Crystal record: Ba3Mo2MnO9 (P63/mmc)

The starting structure is that of Ba3Ru2NiO9 (P63/mmc), with Ni replaced by Mn, and Ru replaced by Mo.

VASP relaxed the atoms and the lattice in PBE+U, with PBE PAW potentials (O, Mn_pv, Mo_pv, Ba_sv_GW), a 520 eV cutoff, Gaussian smearing of 0.05 eV, U = 3.9 eV on Mn d, U = 4.38 eV on Mo d and 5×5×2 k-points along the computed cell's own vectors. r2SCAN was run once at that geometry, with no U, from the same starting spins. The spins are collinear and spin–orbit coupling is left out, so no moment has an orbital part. An atom's moment is the part within a sphere round it, so the atoms' moments needn't add up to the cell's. In a test, such moments on V to Ni lay typically 0.2 to 0.4 μB from measured ordered moments. In a test, a search of spin orders like the one below ended with antiparallel spins for three in four known antiferromagnets, and with parallel ones for seven in eight ferromagnets.

Computing times, on virtual CPUs of a shared server
Method | k-points | Work | Runs | Total CPU time
PBE+U (VASP) | 5×5×2 | 1 cell of 30 atoms, relaxed | 9 | 12 h
r2SCAN (VASP) | 5×5×2 | 1 cell of 30 atoms, fixed geometry | 1 | 92 min
A total includes any relaxation, mostly from another method's geometry, and further runs for band edges, spin states, other properties or references, whose cells and meshes can differ.

The PBE+U formation energy is against the pure elements, each relaxed by the same method but with no U on Mn or Mo. It includes the fitted corrections of Wang et al. (2021) that the Materials Project uses: −0.687 eV for each O, −1.668 eV for each Mn and −3.202 eV for each Mo. In a test on known compounds, such values lay typically 0.05 eV per atom from measured enthalpies, and over 0.18 in one case of ten. It doesn't show whether the crystal is stable against other compounds.

The crystal is hexagonal, P63/mmc (No. 194), with a = 5.953 Å, c = 14.103 Å. These and the sites are of the conventional cell, and the computed one has 30 atoms.

Element | Site | Position | Spin moment in PBE+U (μB) | Spin moment in r2SCAN (μB)
O | 12k | 0.3495, 0.1747, 0.0889 | 0.01 | 0.02
O | 6h | 0.5068, 0.0136, 1/4 | 0.01 | 0.01
Mn | 2a | 0, 0, 0 | 4.59 | 4.48
Mo | 4f | 2/3, 1/3, 0.1608 | 0.07 | 0.07
Ba | 4f | 1/3, 2/3, 0.0928 | 0.00 | 0.00
Ba | 2b | 0, 0, 1/4 | 0.00 | 0.00

Property | Method and value
Net spin moment of the 30-atom cell | PBE+U gives 10.00 μB, r2SCAN gives 10.00 μB
Formation energy | PBE+U gives −2.619 eV/atom
Volume | PBE+U gives 14.43 Å³ per atom

In PBE+U the state given has parallel spins, and a gap at the computed k-points. Its spins started with sizes of 5 μB on Mn and 1 μB on Mo. The crystal was first relaxed from a start with parallel spins, and one other pattern of signs was then tried at that geometry. The first state is the one given. The other had antiparallel spins that cancel, and lay within 1 meV per atom of Mn of it, above or below. So small a difference leaves the true order open. The relaxation kept the symmetry of the atoms and their starting spins. Any distortions of under 0.02 Å were then averaged out.